Relaxed structures: MgHfPt2Sb2

In MgHfPt2Sb2, a fraction x of the Sb atoms was replaced by As. Every composition used one cell of 12 atoms with 4 of these sites, and the atoms and the lattice relaxed.

MgHfPt2Sb2 (I-42d), relaxed in PBEsol (VASP):
{"group": "I-42d", "cell": {"a": 6.297, "c": 12.646}, "sites": [["Hf", "4b", 0, 0, 0.5], ["Mg", "4a", 0, 0, 0], ["Pt", "8d", 0.2362, 0.75, 0.625], ["Sb", "8c", 0, 0, 0.2449]]}

Mg2Hf2Pt4Sb3As (C2), relaxed in PBEsol (VASP):
{"group": "C2", "cell": {"a": 8.815, "b": 12.545, "c": 6.228, "beta": 134.66}, "sites": [["As", "2b", 0, 0.5035, 0.5], ["Hf", "2a", 0, 0.5007, 0], ["Hf", "2b", 0, 0.2505, 0.5], ["Mg", "2a", 0, 0.0008, 0], ["Mg", "2b", 0, 0.7476, 0.5], ["Pt", "4c", 0.2335, 0.3773, 0.9794], ["Pt", "4c", 0.2464, 0.6237, 0.4867], ["Sb", "2a", 0, 0.2449, 0], ["Sb", "2a", 0, 0.7552, 0], ["Sb", "2b", 0, 0.9947, 0.5]]}

MgHfPt2SbAs (Fdd2), relaxed in PBEsol (VASP):
{"group": "Fdd2", "cell": {"a": 8.719, "b": 8.815, "c": 12.438}, "sites": [["As", "8a", 0, 0, 0.0035], ["Hf", "8a", 0, 0, 0.7512], ["Mg", "8a", 0, 0, 0.2491], ["Pt", "16b", 0.0024, 0.2403, 0.8759], ["Sb", "8a", 0, 0, 0.4945]]}

Mg2Hf2Pt4SbAs3 (C2), relaxed in PBEsol (VASP):
{"group": "C2", "cell": {"a": 8.661, "b": 12.341, "c": 6.108, "beta": 134.49}, "sites": [["As", "2a", 0, 0.2461, 0], ["As", "2a", 0, 0.7535, 0], ["As", "2b", 0, 0.5036, 0.5], ["Hf", "2a", 0, 0.5007, 0], ["Hf", "2b", 0, 0.2505, 0.5], ["Mg", "2a", 0, 0.0012, 0], ["Mg", "2b", 0, 0.7486, 0.5], ["Pt", "4c", 0.2365, 0.3738, 0.9828], ["Pt", "4c", 0.2466, 0.6269, 0.4888], ["Sb", "2b", 0, 0.9944, 0.5]]}

MgHfPt2As2 (I-42d), relaxed in PBEsol (VASP):
{"group": "I-42d", "cell": {"a": 6.083, "c": 12.236}, "sites": [["As", "8c", 0, 0, 0.2462], ["Hf", "4b", 0, 0, 0.5], ["Mg", "4a", 0, 0, 0], ["Pt", "8d", 0.241, 0.75, 0.625]]}
